Relaxed structures: Ba2Ag2SeTeF2

In Ba2Ag2SeTeF2, one Te atom in 4 was replaced by S or Sb. All runs used one cell of 32 atoms, in which the atoms and the lattice relaxed.

Ba2Ag2SeTeF2 (P4mm), relaxed in r2SCAN:
{"group": "P4mm", "cell": {"a": 4.448, "c": 9.616}, "sites": [["Ag", "2c", 0, 0.5, 0.9993], ["Ba", "1a", 0, 0, 0.6725], ["Ba", "1b", 0.5, 0.5, 0.3687], ["F", "2c", 0, 0.5, 0.5176], ["Se", "1b", 0.5, 0.5, 0.8222], ["Te", "1a", 0, 0, 0.1891]]}

Ba2Ag2SeTeF2 (P4mm), relaxed in PBEsol:
{"group": "P4mm", "cell": {"a": 4.391, "c": 9.411}, "sites": [["Ag", "2c", 0, 0.5, 0.9994], ["Ba", "1a", 0, 0, 0.3658], ["Ba", "1b", 0.5, 0.5, 0.6748], ["F", "2c", 0, 0.5, 0.5175], ["Se", "1a", 0, 0, 0.823], ["Te", "1b", 0.5, 0.5, 0.1891]]}

Ba2Ag2SeTeF2 (P4mm), relaxed in r2SCAN+rVV10:
{"group": "P4mm", "cell": {"a": 4.428, "c": 9.484}, "sites": [["Ag", "2c", 0, 0.5, 0.9994], ["Ba", "1a", 0, 0, 0.6732], ["Ba", "1b", 0.5, 0.5, 0.3679], ["F", "2c", 0, 0.5, 0.5177], ["Se", "1b", 0.5, 0.5, 0.8208], ["Te", "1a", 0, 0, 0.1905]]}

S substituting for Te in Ba2Ag2SeTeF2 (P4mm), 1 in 4, relaxed in r2SCAN:
{"group": "I4mm", "cell": {"a": 8.84, "c": 19.082}, "sites": [["Ag", "8d", 0, 0.236, 0.495], ["Ag", "8d", 0, 0.2466, 0.0006], ["Ba", "2a", 0, 0, 0.1616], ["Ba", "2a", 0, 0, 0.6684], ["Ba", "4b", 0, 0.5, 0.1635], ["Ba", "8c", 0.2449, 0.2449, 0.3189], ["F", "8d", 0, 0.2472, 0.241], ["F", "8d", 0, 0.253, 0.7441], ["S", "2a", 0, 0, 0.4037], ["Se", "8c", 0.2468, 0.2468, 0.5876], ["Te", "2a", 0, 0, 0.9032], ["Te", "4b", 0, 0.5, 0.4073]]}

S substituting for Te in Ba2Ag2SeTeF2 (P4mm), 1 in 4, relaxed in PBEsol:
{"group": "I4mm", "cell": {"a": 8.73, "c": 18.666}, "sites": [["Ag", "8d", 0, 0.2369, 0.4951], ["Ag", "8d", 0, 0.2468, 0.0004], ["Ba", "2a", 0, 0, 0.1603], ["Ba", "2a", 0, 0, 0.6674], ["Ba", "4b", 0, 0.5, 0.1623], ["Ba", "8c", 0.2447, 0.2447, 0.3203], ["F", "8d", 0, 0.2472, 0.241], ["F", "8d", 0, 0.2529, 0.7443], ["S", "2a", 0, 0, 0.4048], ["Se", "8c", 0.2469, 0.2469, 0.5872], ["Te", "2a", 0, 0, 0.9028], ["Te", "4b", 0, 0.5, 0.4072]]}

S substituting for Te in Ba2Ag2SeTeF2 (P4mm), 1 in 4, relaxed in r2SCAN+rVV10:
{"group": "I4mm", "cell": {"a": 8.799, "c": 18.827}, "sites": [["Ag", "8d", 0, 0.2361, 0.4951], ["Ag", "8d", 0, 0.2465, 0.0005], ["Ba", "2a", 0, 0, 0.1611], ["Ba", "2a", 0, 0, 0.6685], ["Ba", "4b", 0, 0.5, 0.1631], ["Ba", "8c", 0.2446, 0.2446, 0.3194], ["F", "8d", 0, 0.2472, 0.2408], ["F", "8d", 0, 0.2532, 0.7443], ["S", "2a", 0, 0, 0.4027], ["Se", "8c", 0.2468, 0.2468, 0.5882], ["Te", "2a", 0, 0, 0.9023], ["Te", "4b", 0, 0.5, 0.4068]]}

Sb substituting for Te in Ba2Ag2SeTeF2 (P4mm), 1 in 4, spin-polarized, relaxed in r2SCAN:
{"group": "I4mm", "cell": {"a": 8.876, "c": 19.354}, "sites": [["Ag", "8d", 0, 0.2403, 0.4976], ["Ag", "8d", 0, 0.2465, 0.0019], ["Ba", "2a", 0, 0, 0.1659], ["Ba", "2a", 0, 0, 0.6623], ["Ba", "4b", 0, 0.5, 0.1627], ["Ba", "8c", 0.249, 0.249, 0.8148], ["F", "8d", 0, 0.2498, 0.7406], ["F", "8d", 0, 0.2527, 0.2417], ["Sb", "2a", 0, 0, 0.4059], ["Se", "8c", 0.249, 0.249, 0.0893], ["Te", "2a", 0, 0, 0.9048], ["Te", "4b", 0, 0.5, 0.4096]]}

Sb substituting for Te in Ba2Ag2SeTeF2 (P4mm), 1 in 4, spin-polarized, relaxed in PBEsol:
{"group": "I4mm", "cell": {"a": 8.762, "c": 18.934}, "sites": [["Ag", "8d", 0, 0.2419, 0.4982], ["Ag", "8d", 0, 0.2474, 0.0017], ["Ba", "2a", 0, 0, 0.1648], ["Ba", "2a", 0, 0, 0.6612], ["Ba", "4b", 0, 0.5, 0.1618], ["Ba", "8c", 0.2492, 0.2492, 0.8164], ["F", "8d", 0, 0.2498, 0.7406], ["F", "8d", 0, 0.2526, 0.2416], ["Sb", "2a", 0, 0, 0.4056], ["Se", "8c", 0.249, 0.249, 0.0887], ["Te", "2a", 0, 0, 0.9049], ["Te", "4b", 0, 0.5, 0.4092]]}

Sb substituting for Te in Ba2Ag2SeTeF2 (P4mm), 1 in 4, spin-polarized, relaxed in r2SCAN+rVV10:
{"group": "I4mm", "cell": {"a": 8.836, "c": 19.081}, "sites": [["Ag", "8d", 0, 0.2408, 0.4978], ["Ag", "8d", 0, 0.2468, 0.0018], ["Ba", "2a", 0, 0, 0.1657], ["Ba", "2a", 0, 0, 0.6621], ["Ba", "4b", 0, 0.5, 0.1624], ["Ba", "8c", 0.2491, 0.2491, 0.8154], ["F", "8d", 0, 0.2499, 0.7405], ["F", "8d", 0, 0.2528, 0.2416], ["Sb", "2a", 0, 0, 0.4051], ["Se", "8c", 0.2491, 0.2491, 0.0899], ["Te", "2a", 0, 0, 0.9041], ["Te", "4b", 0, 0.5, 0.4087]]}
